Pb2CdSSe2 (Imm2)

This crystal was modelled from Pb2SnSSe2 (Imm2; itself made from PbSe by substitution) by replacing Sn by Cd.

Method
Structure relaxed by r2SCAN in our DFT code. Also run on that structure: the hybrid HSE06 (VASP) and r2SCAN+SOC (our DFT code). Relaxed separately: PBEsol (our DFT code).

Computing times, on virtual CPUs of a shared AMD EPYC server
Method | k-points | One run
r2SCAN (our DFT code) | 6×6×6 | 88 s on 1 CPU
r2SCAN (VASP) | 6×6×6 | not given
PBEsol (our DFT code) | 6×6×6 | 38 s on 1 CPU
r2SCAN+SOC (our DFT code) | 6×6×6 | 99 s on 2 CPUs
mBEEF (VASP) | 6×6×6 | not given
HSE06 (VASP) | 4×4×4 | not given
HISS (our DFT code) | 4×4×4 | 78 s on 2 CPUs
One run is the wall time to compute the 6-atom cell from scratch, at fixed geometry with those k-points, plus any analysis of its bands, orbitals and charges, which differs between methods. Semilocal runs correct the energies, forces and stresses of HISS (our DFT code) for a coarse k-mesh, and a single run's time leaves them out.

The formation energy's elemental references include the S8 molecule.

Structure
The crystal is orthorhombic, Imm2 (No. 44), with a = 4.169 Å, b = 6.017 Å, c = 12.592 Å. Its sites are S 2b (0, 1/2, 0.3155); Se 2b (0, 1/2, 0.0182), 2b (1/2, 0, 0.1645); Cd 2a (0, 0, 0.6742); Pb 2a (0, 0, 0.9937), 2a (0, 0, 0.3338). Cd has 2 S at 2.74 and 4 Se at 2.86 to 3.01 Å; Pb has 2 S at 3.02 to 3.06 and 4 Se at 2.98 to 3.12 Å.

Stability
At 0 K, r2SCAN finds it unstable, with imaginary vibration at the zone centre (down to 32i cm⁻¹).

Properties
Property | r2SCAN | HSE06 | PBEsol | r2SCAN+SOC
Band gap (eV) | 0.66 | 0.92 | 0.22 | 0.53
Formation energy (eV/atom) | −0.661 | n/a | −0.511 | n/a
Volume per atom (Å³) | 26.32 | n/a | 25.41 | n/a
Highest TO phonon at Γ (cm⁻¹) | 190 | n/a | 190 | n/a

In r2SCAN the gap is indirect; the valence edge is mainly Se p, S p and Pb s; the conduction edge is mainly Cd s and Pb p. Local-orbital vdW-DF in the program SIESTA disagrees on the volume per atom, giving 28.47 Å³.